Relaxed structures: V3Se4

In V3Se4, a fraction x of the Se atoms was replaced by S. Every composition used one cell of 7 atoms with 4 of these sites, and the atoms and the lattice relaxed.

V3Se4 (C2/m), spin-polarized, relaxed in r2SCAN (VASP):
{"group": "C2/m", "cell": {"a": 13.421, "b": 3.424, "c": 6.159, "beta": 115.83}, "sites": [["Se", "4i", 0.1093, 0, 0.4557], ["Se", "4i", 0.1417, 0.5, 0.9832], ["V", "2a", 0, 0, 0], ["V", "4i", 0.245, 0.5, 0.677]]}

V3Se3S (Cm), spin-polarized, relaxed in PBEsol (Quantum ESPRESSO) (doubtful: it relaxed to a cell whose proportions differ from the given one's by over 8%):
{"group": "Cm", "cell": {"a": 12.933, "b": 3.306, "c": 6.02, "beta": 116.17}, "sites": [["S", "2a", 0.3883, 0.5, 0.5542], ["Se", "2a", 0.1032, 0, 0.4472], ["Se", "2a", 0.1426, 0.5, 0.9741], ["Se", "2a", 0.3612, 0, 0.029], ["V", "2a", 0.2458, 0.5, 0.6785], ["V", "2a", 0.2604, 0, 0.3316], ["V", "2a", 0.4985, 0.5, 0.9854]]}

V3Se2S2 (Cm), spin-polarized, relaxed in PBEsol (Quantum ESPRESSO):
{"group": "Cm", "cell": {"a": 12.698, "b": 3.256, "c": 5.933, "beta": 115.51}, "sites": [["S", "2a", 0.1448, 0.5, 0.9827], ["S", "2a", 0.3869, 0.5, 0.5508], ["Se", "2a", 0.0992, 0, 0.4488], ["Se", "2a", 0.363, 0, 0.0293], ["V", "2a", 0.0054, 0, 0.9829], ["V", "2a", 0.2437, 0.5, 0.6835], ["V", "2a", 0.257, 0, 0.3221]]}

V3SeS3 (Cm), spin-polarized, relaxed in PBEsol (Quantum ESPRESSO):
{"group": "Cm", "cell": {"a": 12.592, "b": 3.23, "c": 5.871, "beta": 116.01}, "sites": [["S", "2a", 0.1064, 0, 0.4435], ["S", "2a", 0.1423, 0.5, 0.9776], ["S", "2a", 0.3887, 0.5, 0.5543], ["Se", "2a", 0.3617, 0, 0.032], ["V", "2a", 0.0061, 0, 0.9963], ["V", "2a", 0.2388, 0.5, 0.6738], ["V", "2a", 0.256, 0, 0.3225]]}
